Orthorhombic CoRuAgCu from first principles

This crystal was modelled from CoNiAgCu (Pmm2; itself made from NiCu by substitution) by replacing Ni by Ru.

We optimised the atoms and lattice with plane-wave r2SCAN in our DFT code, keeping the symmetry. For comparison we relaxed it with the hybrid HSE12s (our DFT code) and PBEsol (our DFT code).

Computing times, on virtual CPUs of a shared AMD EPYC server
Method | k-points | One run
r2SCAN (our DFT code) | 14×8×8 | 1.9 min on 2 CPUs
PBEsol (our DFT code) | 14×8×8 | 1.7 min on 1 CPU
rMS-RPBEl (VASP) | 14×8×8 | not given
r2SCAN+rVV10 (our DFT code) | 14×8×8 | 1.7 min on 1 CPU
HSE12s (our DFT code) | 11×7×7 | 1.7 min on 6 CPUs
PBEsol+DMFT (w2dynamics) | 18×10×10 | not given
One run is the wall time to compute the 4-atom cell from scratch, at fixed geometry with those k-points, plus any analysis of its bands, orbitals and charges, which differs between methods. DMFT's k-points and times are for primitive cells, which can have fewer atoms, and one run covers its bands and all the iterations of its loop.

r2SCAN tends to overstate a metal's moments. HSE12s tends to make a metal's bands too wide and its moments too large, so a GGA is often nearer to measurement. HSE12s is a refit of the screened hybrid HSE06, with more exact exchange of half the range. The density of states is a broadened average over interpolated bands, and can be 20% or more from the value at the Fermi level itself. Bulk CoRuAgCu was computed with parallel spins. At its relaxed geometry under PBEsol, the lower of two antiparallel starts ends within 15 meV per magnetic atom, so the true order is left open. That test may not hold for r2SCAN, which finds much larger moments.

The crystal is orthorhombic (Pmm2). Its primitive cell in POSCAR format:
CoRuAgCu
1.0
0 2.6499 0
0 0 4.5694
4.506 0 0
Co Ru Cu Ag
1 1 1 1
Direct
0 0 0.8314
0.5 0 0.3156
0.5 0.5 0.0085
0 0.5 0.5112

Property | r2SCAN | HSE12s | PBEsol
Formation energy (eV/atom) | 0.398 | n/a | 0.436
Spin moment per atom (μB) | 0.78 | 1.12 | 0.50
Volume per atom (Å³) | 13.64 | n/a | 13.13
Bulk modulus (GPa) | 167 | n/a | 196
Density of states at E_F (states/eV per atom) | 0.66 | 0.37 | 1.07
Shear modulus (GPa) | 56 | n/a | 60

It has no band gap in r2SCAN, and the states at the Fermi level are mainly Ru d and Co d. It has none in HSE12s either. The machine-learned potential SevenNet-0 disagrees on the shear modulus, giving 36 GPa. Dynamical mean-field theory (PBEsol+DMFT in w2dynamics; U = 7.3 eV and J = 0.88 eV on Co d; U = 4.7 eV and J = 0.62 eV on Ru d) describes the paramagnet at 600 K. Such results depend on U and J. The paramagnet is a metal whose quasiparticles are damped, so its mass enhancement is rough. It has a mass enhancement of 3.2 and unscreened d moments of up to 1.3 μB.

At 0 K, PBEsol finds no imaginary vibration at the zone centre. In r2SCAN it is unstable against its elements.